Relaxed structures: YS

Films of YS with (001) faces were cut to different thicknesses. Each has the bulk's composition, and bare surfaces. The in-plane lattice was held at the bulk's, and all atoms relaxed.

The (001) surface of YS (Fm-3m), 5.5 Å film, relaxed in r2SCAN (VASP):
4
Lattice="3.9059 0 0 0 3.9059 0 0 0 15.7281" pbc="T T F"
S 1.953 1.953 6.254
Y 0 0 6.715
Y 1.953 1.953 9.013
S 0 0 9.474

The (001) surface of YS (Fm-3m), 5.5 Å film, relaxed in PBEsol (GPAW):
4
Lattice="3.8552 0 0 0 3.8552 0 0 0 15.7281" pbc="T T F"
S 1.928 1.928 6.279
Y 0 0 6.722
Y 1.928 1.928 9.006
S 0 0 9.449

The (001) surface of YS (Fm-3m), 5.5 Å film, relaxed in LDA (CP2K):
4
Lattice="3.8187 0 0 0 3.8187 0 0 0 15.7281" pbc="T T F"
S 1.909 1.909 6.301
Y 0 0 6.728
Y 1.909 1.909 9
S 0 0 9.427

The (001) surface of YS (Fm-3m), 10.9 Å film, relaxed in r2SCAN (VASP):
8
Lattice="3.9059 0 0 0 3.9059 0 0 0 21.1843" pbc="T T F"
S 1.953 1.953 6.212
Y 0 0 6.609
Y 1.953 1.953 9.04
S 0 0 9.308
S 1.953 1.953 11.876
Y 0 0 12.145
Y 1.953 1.953 14.576
S 0 0 14.973

The (001) surface of YS (Fm-3m), 10.9 Å film, relaxed in PBEsol (GPAW):
8
Lattice="3.8552 0 0 0 3.8552 0 0 0 21.1843" pbc="T T F"
S 1.928 1.928 6.301
Y 0 0 6.667
Y 1.928 1.928 9.113
S 0 0 9.309
S 1.928 1.928 11.875
Y 0 0 12.071
Y 1.928 1.928 14.518
S 0 0 14.883

The (001) surface of YS (Fm-3m), 10.9 Å film, relaxed in LDA (CP2K):
8
Lattice="3.8187 0 0 0 3.8187 0 0 0 21.1843" pbc="T T F"
S 1.909 1.909 6.395
Y 0 0 6.702
Y 1.909 1.909 9.191
S 0 0 9.293
S 1.909 1.909 11.892
Y 0 0 11.994
Y 1.909 1.909 14.483
S 0 0 14.789

The (001) surface of YS (Fm-3m), 16.4 Å film, relaxed in r2SCAN (VASP):
12
Lattice="3.9059 0 0 0 3.9059 0 0 0 26.6406" pbc="T T F"
S 1.953 1.953 6.245
Y 0 0 6.615
S 0 0 9.219
Y 1.953 1.953 9.151
Y 0 0 11.886
S 1.953 1.953 11.968
S 0 0 14.672
Y 1.953 1.953 14.754
S 1.953 1.953 17.422
Y 0 0 17.49
Y 1.953 1.953 20.026
S 0 0 20.396

The (001) surface of YS (Fm-3m), 16.4 Å film, relaxed in PBEsol (GPAW):
12
Lattice="3.8552 0 0 0 3.8552 0 0 0 26.6406" pbc="T T F"
S 1.928 1.928 6.339
Y 0 0 6.693
Y 1.928 1.928 9.215
S 0 0 9.268
Y 0 0 11.913
S 1.928 1.928 11.982
S 0 0 14.658
Y 1.928 1.928 14.728
Y 0 0 17.426
S 1.928 1.928 17.372
Y 1.928 1.928 19.947
S 0 0 20.302

The (001) surface of YS (Fm-3m), 16.4 Å film, relaxed in LDA (CP2K):
12
Lattice="3.8187 0 0 0 3.8187 0 0 0 26.6406" pbc="T T F"
S 1.909 1.909 6.421
Y 0 0 6.757
S 0 0 9.308
Y 1.909 1.909 9.263
Y 0 0 11.93
S 1.909 1.909 11.996
S 0 0 14.644
Y 1.909 1.909 14.71
S 1.909 1.909 17.333
Y 0 0 17.377
Y 1.909 1.909 19.883
S 0 0 20.219

The (001) surface of YS (Fm-3m), 21.8 Å film, relaxed in r2SCAN (VASP):
16
Lattice="3.9059 0 0 0 3.9059 0 0 0 32.0968" pbc="T T F"
S 1.953 1.953 6.181
Y 0 0 6.565
Y 1.953 1.953 9.055
S 0 0 9.197
Y 0 0 11.893
S 1.953 1.953 11.903
S 0 0 14.632
Y 1.953 1.953 14.722
Y 0 0 17.375
S 1.953 1.953 17.465
S 0 0 20.194
Y 1.953 1.953 20.204
S 1.953 1.953 22.9
Y 0 0 23.041
Y 1.953 1.953 25.532
S 0 0 25.916

The (001) surface of YS (Fm-3m), 21.8 Å film, relaxed in PBEsol (GPAW):
16
Lattice="3.8552 0 0 0 3.8552 0 0 0 32.0968" pbc="T T F"
S 1.928 1.928 6.324
Y 0 0 6.678
Y 1.928 1.928 9.173
S 0 0 9.275
Y 0 0 11.945
S 1.928 1.928 11.959
S 0 0 14.653
Y 1.928 1.928 14.731
Y 0 0 17.366
S 1.928 1.928 17.443
S 0 0 20.137
Y 1.928 1.928 20.152
S 1.928 1.928 22.822
Y 0 0 22.924
Y 1.928 1.928 25.419
S 0 0 25.773

The (001) surface of YS (Fm-3m), 21.8 Å film, relaxed in LDA (CP2K):
16
Lattice="3.8187 0 0 0 3.8187 0 0 0 32.0968" pbc="T T F"
S 1.909 1.909 6.436
Y 0 0 6.77
S 0 0 9.341
Y 1.909 1.909 9.253
Y 0 0 11.988
S 1.909 1.909 12.003
S 0 0 14.668
Y 1.909 1.909 14.744
Y 0 0 17.353
S 1.909 1.909 17.429
S 0 0 20.093
Y 1.909 1.909 20.109
Y 0 0 22.844
S 1.909 1.909 22.756
Y 1.909 1.909 25.327
S 0 0 25.661
